Relaxed structures: BiFeO3

In BiFeO3, one Bi atom in 6 was replaced by Mg or Zr. All runs used one cell of 30 atoms, in which the atoms and the lattice relaxed.

Mg substituting for Bi in BiFeO3 (R3c), 1 in 6, spin-polarized, relaxed in PBEsol (VASP):
30
Lattice="-2.7259 -4.7214 0 5.4518 0 0 0 0 13.525" pbc="T T T"
Fe 0 -3.148 0.736
O 1.251 -4.296 1.623
O -1.62 -3.657 1.623
O 0.369 -1.491 1.623
Bi 2.726 -1.574 2.207
Fe 0 0 3.038
O 2.329 -3.059 3.896
O 4.211 -1.175 3.896
O 1.638 -0.487 3.896
Bi 0 -3.148 4.522
Fe 2.726 -1.574 5.361
O 0.663 -4.631 6.166
O -1.616 -2.98 6.166
O 0.953 -1.832 6.166
Mg 0 0 6.861
Fe 0 -3.148 7.503
O -1.203 -4.323 8.375
O 1.619 -3.602 8.375
O -0.416 -1.518 8.375
Bi 2.726 -1.574 8.833
Fe 0 0 9.693
O 3.117 -3.063 10.626
O 1.241 -1.168 10.626
O 3.82 -0.491 10.626
Bi 0 -3.148 11.107
Fe 2.726 -1.574 11.964
O -0.37 -4.654 12.857
O 1.49 -2.715 12.857
O -1.12 -2.074 12.857
Bi 0 0 13.428

Zr substituting for Bi in BiFeO3 (R3c), 1 in 6, spin-polarized, relaxed in PBEsol (VASP):
30
Lattice="-2.7532 -4.7687 0 5.5065 0 0 0 0 13.6951" pbc="T T T"
Fe 0 -3.179 0.768
O 1.244 -4.364 1.657
O -1.648 -3.665 1.657
O 0.404 -1.509 1.657
Bi 2.753 -1.59 2.206
Fe 0 0 3.055
O 2.283 -3.078 3.921
O 4.278 -1.252 3.921
O 1.699 -0.438 3.921
Bi 0 -3.179 4.492
Fe 2.753 -1.59 5.306
O 0.777 -4.684 6.197
O -1.692 -3.1 6.197
O 0.915 -1.753 6.197
Zr 0 0 6.924
Fe 0 -3.179 7.582
O -1.259 -4.401 8.439
O 1.687 -3.659 8.439
O -0.428 -1.478 8.439
Bi 2.753 -1.59 9.07
Fe 0 0 9.903
O 3.159 -3.096 10.764
O 1.245 -1.187 10.764
O 3.855 -0.485 10.764
Bi 0 -3.179 11.36
Fe 2.753 -1.59 12.178
O -0.404 -4.686 13.058
O 1.507 -2.775 13.058
O -1.103 -2.076 13.058
Bi 0 0 13.647
